MgZn2PtO4 (Cmmm)

This crystal was modelled from Mg3NiO4 (Cmmm) by replacing 66.7% of the Mg by Zn in an ordered pattern, then replacing Ni by Pt.

Method
The geometry is from r2SCAN (our DFT code, 500 eV cutoff) under symmetry constraints. Values from PBEsol (our DFT code) and the machine-learned potential PET-OMat-S follow a separate relaxation.

Computing times, on virtual CPUs of a shared Intel Xeon server
Method | k-points | One run
r2SCAN (our DFT code) | 8×8×12 | 87 s on 1 CPU
PBEsol (our DFT code) | 8×8×12 | 92 s on 1 CPU
HLE17 (VASP) | 8×8×12 | not given
r2SCAN (our DFT code, second run) | 8×8×12 | 69 s on 1 CPU
HISS (our DFT code) | 8×8×11 | 36 s on 8 CPUs
HSE06 (VASP) | 4×4×7 | not given
PET-OMat-S | n/a | under 1 s on 1 CPU
One run is the wall time to compute the 8-atom cell from scratch, at fixed geometry with those k-points, plus any analysis of its bands, orbitals and charges, which differs between methods.

A machine-learned potential finds that this structure, once disturbed, distorts and gains at least 192 meV per atom. The density of states is a broadened average over interpolated bands, and can be 20% or more from the value at the Fermi level itself.

Properties
Property | r2SCAN | PBEsol | PET-OMat-S
Formation energy (eV/atom) | −1.308 | −1.161 | n/a
Volume per atom (Å³) | 10.41 | 10.35 | 10.82
Density of states at E_F (states/eV per atom) | 0.20 | 0.23 | n/a
Highest phonon at Γ (cm⁻¹) | n/a | 607 | 586

It has no band gap in r2SCAN, and the states at the Fermi level are mainly Pt d and O p.

Stability
At 0 K, r2SCAN finds a vibration that is very soft or unstable.

Structure
data_MgZn2PtO4
_symmetry_space_group_name_H-M 'Cmmm'
_symmetry_Int_Tables_number 65
_cell_length_a 6.561
_cell_length_b 8.214
_cell_length_c 3.09
_cell_angle_alpha 90
_cell_angle_beta 90
_cell_angle_gamma 90
loop_
_atom_site_label
_atom_site_fract_x
_atom_site_fract_y
_atom_site_fract_z
O1 0.2071 0 0.5
O2 0 0.2524 0
Mg1 0 0 0
Zn1 0.25 0.25 0.5
Pt1 0 0.5 0